Relaxed structures: Ru2As3P

In Ru2As3P, a fraction x of the P atoms was replaced by Bi. Every composition used one cell of 12 atoms with 2 of these sites, and the atoms and the lattice relaxed.

Ru4As6BiP (Cm), relaxed in PBEsol:
{"group": "Cm", "cell": {"a": 10.973, "b": 5.972, "c": 8.263, "beta": 130.98}, "sites": [["As", "2a", 0.0026, 0.5, 0.8286], ["As", "2a", 0.0143, 0, 0.881], ["As", "4b", 0.144, 0.2509, 0.6309], ["As", "4b", 0.3382, 0.2516, 0.3611], ["Bi", "2a", 0.482, 0, 0.1301], ["P", "2a", 0.4641, 0.5, 0.1306], ["Ru", "2a", 0.2297, 0, 0.4811], ["Ru", "2a", 0.2575, 0.5, 0.5186], ["Ru", "4b", 0.2353, 0.2595, 0.993]]}

Ru4As6BiP (Cm), relaxed in HSE06:
{"group": "Cm", "cell": {"a": 10.933, "b": 5.979, "c": 8.259, "beta": 130.83}, "sites": [["As", "2a", 0.0039, 0.5, 0.8332], ["As", "2a", 0.0144, 0, 0.8809], ["As", "4b", 0.1426, 0.2504, 0.6288], ["As", "4b", 0.3393, 0.2521, 0.3631], ["Bi", "2a", 0.4812, 0, 0.1308], ["P", "2a", 0.4632, 0.5, 0.1263], ["Ru", "2a", 0.2322, 0, 0.4835], ["Ru", "2a", 0.2559, 0.5, 0.5167], ["Ru", "4b", 0.2352, 0.2593, 0.9924]]}

Ru2As3Bi (Pm), relaxed in HSE06:
{"group": "Pm", "cell": {"a": 5.598, "b": 3.063, "c": 6.386, "beta": 92.08}, "sites": [["As", "1a", 0.1571, 0, 0.3708], ["As", "1a", 0.8115, 0, 0.6353], ["As", "1b", 0.6736, 0.5, 0.1516], ["Bi", "1b", 0.3154, 0.5, 0.867], ["Ru", "1a", 0.9636, 0, 0.0164], ["Ru", "1b", 0.4941, 0.5, 0.4889]]}
